PbCd3S3Se (R3m)

The starting structure is that of CdS (F-43m), with 1/4 of the Cd replaced by Pb and 1/4 of the S replaced by Se in one ordered arrangement.

Structure relaxed by HSE06 in the program VASP. Also run on that structure: LAK (VASP). Relaxed separately: r2SCAN (VASP) and the machine-learned potential PET-OMAD-S.

Computing times, on virtual CPUs of a shared Intel Xeon server
Method | k-points | One run
HSE06 (VASP) | 4×4×4 | 7.4 min on 16 CPUs
r2SCAN (VASP) | 7×7×7 | 6.9 min on 2 CPUs
LAK (VASP) | 7×7×7 | 11 min on 2 CPUs
M06-SX (VASP) | 4×4×4 | 4.7 min on 16 CPUs
PET-OMAD-S | n/a | under 1 s on 1 CPU
One run is the wall time to compute the 8-atom cell from scratch, at fixed geometry with those k-points, plus any analysis of its bands, orbitals and charges, which differs between methods. Semilocal runs correct the energies, forces and stresses of HSE06 (VASP) for a coarse k-mesh, and a single run's time leaves them out.

A machine-learned potential finds that this structure, once disturbed, distorts and gains at least 44 meV per atom. Spin-orbit coupling is left out of the properties listed below, though the crystal holds Pb. The formation energy's elemental references include the S8 molecule. The HSE06 k-mesh is coarse, which can put its gap about 0.05 eV off.

data_PbCd3S3Se
_symmetry_space_group_name_H-M 'R3m'
_symmetry_Int_Tables_number 160
_cell_length_a 4.252
_cell_length_b 4.252
_cell_length_c 43.955
_cell_angle_alpha 90
_cell_angle_beta 90
_cell_angle_gamma 120
loop_
_atom_site_label
_atom_site_fract_x
_atom_site_fract_y
_atom_site_fract_z
S1 0 0 0.0672
S2 0 0 0.8097
S3 0 0 0.5522
Se1 0 0 0.3198
Cd1 0 0 0.0086
Cd2 0 0 0.7508
Cd3 0 0 0.4932
Pb1 0 0 0.2485

Pb has 3 S at 2.78 and 1 Se at 3.13 Å.

At 0 K, PET-OMAD-S finds a vibration that is very soft or unstable.

Band gap (eV): HSE06 gives 1.84, r2SCAN gives 1.35, LAK gives 1.58
Formation energy (eV/atom): HSE06 gives −0.630, r2SCAN gives −0.681, PET-OMAD-S gives −0.524
Volume per atom (Å³): HSE06 gives 28.68, r2SCAN gives 28.55, PET-OMAD-S gives 27.74
Harmonic-mean electron mass (m_e): r2SCAN gives 0.292
Harmonic-mean hole mass (m_e): r2SCAN gives 0.46

In HSE06 the gap is direct; the valence edge is mainly Se p.